Relaxed structures: Sn6Ge9Si

One point defect at a time was put into Sn6Ge9Si: Sn vacancy (site 6 of 6); Ge interstitial; Sn interstitial. The perfect cell has 32 atoms. Its lattice was held, and the atoms relaxed.

Sn6Ge9Si (Cm), relaxed in r2SCAN:
{"group": "Cm", "cell": {"a": 15.806, "b": 4.214, "c": 14.65, "beta": 117.81}, "sites": [["Ge", "2a", 0.0222, 0, 0.3498], ["Ge", "2a", 0.0333, 0.5, 0.5898], ["Ge", "2a", 0.0345, 0.5, 0.1119], ["Ge", "2a", 0.2131, 0.5, 0.1846], ["Ge", "2a", 0.2135, 0.5, 0.6979], ["Ge", "2a", 0.2223, 0, 0.9382], ["Ge", "2a", 0.2693, 0, 0.8028], ["Ge", "2a", 0.4769, 0.5, 0.1626], ["Ge", "2a", 0.4775, 0.5, 0.6416], ["Si", "2a", 0.4727, 0, 0.4016], ["Sn", "2a", 0.0355, 0, 0.8433], ["Sn", "2a", 0.2097, 0, 0.4404], ["Sn", "2a", 0.2848, 0, 0.303], ["Sn", "2a", 0.2861, 0.5, 0.0555], ["Sn", "2a", 0.2897, 0.5, 0.5722], ["Sn", "2a", 0.4594, 0, 0.905]]}

Sn6Ge9Si (started in Cm), relaxed in PBEsol (doubtful: it relaxed to a cell whose proportions differ from the given one's by over 8%):
32
Lattice="-7.8784 2.1025 0.0065 0 8.4099 0 -1.0667 -2.1025 -12.9246" pbc="T T T"
Ge -4.989 2.102 -12.124
Ge -4.989 6.307 -12.124
Sn -1.06 0 -11.699
Sn -1.06 4.205 -11.699
Sn -2.691 2.102 -10.895
Sn -2.691 6.307 -10.895
Ge -6.647 2.103 -10.361
Ge -6.647 6.307 -10.361
Ge -6.488 4.205 -9.011
Ge -6.488 8.41 -9.011
Ge -3.166 2.102 -8.289
Ge -3.166 6.307 -8.289
Ge -4.388 0 -7.614
Ge -4.388 4.205 -7.614
Sn -0.676 2.102 -7.402
Sn -0.676 6.307 -7.402
Sn -8.177 2.102 -5.685
Sn -8.177 6.307 -5.685
Si -4.713 4.205 -5.186
Si -4.713 8.41 -5.186
Ge -5.835 2.103 -4.518
Ge -5.835 6.308 -4.518
Sn -2.425 0.001 -3.917
Sn -2.425 4.205 -3.917
Ge -2.1 2.103 -2.384
Ge -2.1 6.308 -2.384
Ge -6.412 2.102 -2.099
Ge -6.412 6.307 -2.099
Ge -7.657 4.205 -1.442
Ge -7.657 8.41 -1.442
Sn -4.136 2.102 -0.719
Sn -4.136 6.307 -0.719

A neutral Ge interstitial in Sn6Ge9Si (Cm), 32-atom cell, relaxed in r2SCAN:
33
Lattice="-7.9029 2.1071 0.0038 0 8.4286 0 -1.0745 -2.1071 -12.9579" pbc="T T T"
Ge -4.98 6.327 -12.158
Ge -5.012 2.109 -12.128
Sn -1.089 4.222 -11.756
Sn -1.086 0.012 -11.737
Sn -2.71 2.115 -10.92
Sn -2.69 6.336 -10.752
Ge -6.687 2.107 -10.383
Ge -6.677 6.334 -10.385
Ge -6.516 4.214 -9.055
Ge -6.511 8.439 -9.039
Ge -3.17 2.114 -8.309
Ge -3.205 6.319 -8.155
Ge -4.415 0.036 -7.63
Ge -4.427 4.181 -7.634
Sn -0.675 2.123 -7.43
Sn -0.663 6.319 -7.394
Sn -8.173 2.128 -5.727
Sn -8.172 6.314 -5.7
Si -4.739 4.2 -5.227
Si -4.745 8.439 -5.213
Ge -5.811 6.313 -4.576
Ge -5.846 2.112 -4.526
Sn -2.428 0.001 -3.99
Sn -2.441 4.193 -3.978
Ge -2.125 2.096 -2.382
Ge -2.071 6.312 -2.415
Ge -6.358 6.307 -2.162
Ge -6.467 2.11 -2.122
Ge -7.667 4.249 -1.485
Ge -7.624 8.38 -1.5
Sn -4.198 2.138 -0.706
Sn -4.125 6.295 -0.719
Ge -1.556 8.392 -0.701

A neutral Ge interstitial in Sn6Ge9Si (Cm), 32-atom cell, relaxed in PBEsol (doubtful: it relaxed to a cell whose proportions differ from the given one's by over 8%):
33
Lattice="-7.8784 2.1025 0.0065 0 8.4099 0 -1.0667 -2.1025 -12.9246" pbc="T T T"
Ge -4.983 2.093 -12.098
Ge -4.957 6.311 -12.126
Sn -1.076 0.001 -11.718
Sn -1.082 4.223 -11.733
Sn -2.685 2.107 -10.888
Sn -2.684 6.323 -10.693
Ge -6.662 2.098 -10.357
Ge -6.655 6.323 -10.355
Ge -6.508 4.203 -9.039
Ge -6.496 8.421 -9.013
Ge -3.173 2.11 -8.287
Ge -3.219 6.304 -8.1
Ge -4.413 0.044 -7.6
Ge -4.433 4.163 -7.612
Sn -0.683 2.12 -7.415
Sn -0.672 6.3 -7.38
Sn -8.122 2.122 -5.717
Sn -8.119 6.298 -5.685
Si -4.722 4.186 -5.209
Si -4.714 8.428 -5.189
Ge -5.761 6.303 -4.563
Ge -5.807 2.106 -4.503
Sn -2.397 0.004 -3.983
Sn -2.422 4.188 -3.987
Ge -2.127 2.104 -2.385
Ge -2.07 6.294 -2.416
Ge -6.331 6.294 -2.158
Ge -6.471 2.104 -2.114
Ge -7.644 4.252 -1.486
Ge -7.602 8.35 -1.497
Sn -4.199 2.126 -0.712
Sn -4.108 6.276 -0.712
Ge -1.544 8.387 -0.684

A neutral Sn interstitial in Sn6Ge9Si (Cm), 32-atom cell, relaxed in r2SCAN:
33
Lattice="-7.9029 2.1071 0.0038 0 8.4286 0 -1.0745 -2.1071 -12.9579" pbc="T T T"
Ge -5.135 6.257 -12.351
Ge -5.016 2.043 -12.256
Ge -8.18 7.605 -12.191
Sn -8.859 2.027 -11.953
Sn -2.728 1.925 -11.054
Sn -2.845 6.381 -11.047
Ge -6.646 2.073 -10.479
Ge -6.615 6.299 -10.393
Sn -1.385 4.108 -10.015
Ge -6.443 4.123 -9.096
Ge -6.484 8.434 -9.087
Ge -3.185 1.918 -8.402
Ge -3.227 6.357 -8.383
Ge -4.303 4.131 -7.789
Ge -4.472 -0.032 -7.634
Sn -0.711 6.252 -7.552
Sn -0.672 2.033 -7.524
Sn -8.227 2.028 -5.817
Sn -8.209 6.265 -5.824
Si -4.684 4.215 -5.392
Si -4.766 8.428 -5.26
Ge -5.842 2.152 -4.76
Ge -5.858 6.294 -4.663
Sn -2.461 0.003 -4.052
Sn -2.44 4.17 -4.059
Ge -2.227 6.302 -2.563
Ge -2.121 2.083 -2.498
Ge -6.384 2.188 -2.397
Ge -6.41 6.243 -2.255
Ge -7.668 4.2 -1.668
Sn -7.709 8.466 -1.534
Sn -4.2 2.102 -0.872
Sn -4.183 6.214 -0.851

A neutral Sn interstitial in Sn6Ge9Si (Cm), 32-atom cell, relaxed in PBEsol (doubtful: it relaxed to a cell whose proportions differ from the given one's by over 8%):
33
Lattice="-7.8784 2.1025 0.0065 0 8.4099 0 -1.0667 -2.1025 -12.9246" pbc="T T T"
Ge -5.13 6.233 -12.331
Ge -5.002 2.037 -12.224
Ge -8.063 7.614 -12.133
Sn -8.82 2.048 -11.928
Sn -2.691 1.971 -11.068
Sn -2.818 6.372 -11.056
Ge -6.623 2.059 -10.441
Ge -6.562 6.261 -10.336
Sn -1.365 4.132 -9.928
Ge -6.418 4.096 -9.051
Ge -6.472 8.407 -9.056
Ge -3.18 1.912 -8.421
Ge -3.248 6.36 -8.396
Ge -4.263 4.118 -7.776
Ge -4.466 -0.018 -7.604
Sn -0.684 2.017 -7.511
Sn -0.739 6.239 -7.547
Sn -8.191 2.014 -5.792
Sn -8.184 6.25 -5.812
Si -4.65 4.215 -5.383
Si -4.743 8.416 -5.234
Ge -5.805 2.157 -4.749
Ge -5.828 6.283 -4.666
Sn -2.446 0 -4.033
Sn -2.424 4.157 -4.037
Ge -2.129 2.073 -2.472
Ge -2.215 6.285 -2.54
Ge -6.398 2.157 -2.393
Ge -6.408 6.222 -2.268
Ge -7.65 4.179 -1.665
Sn -7.687 8.42 -1.469
Sn -4.223 2.097 -0.868
Sn -4.195 6.186 -0.862
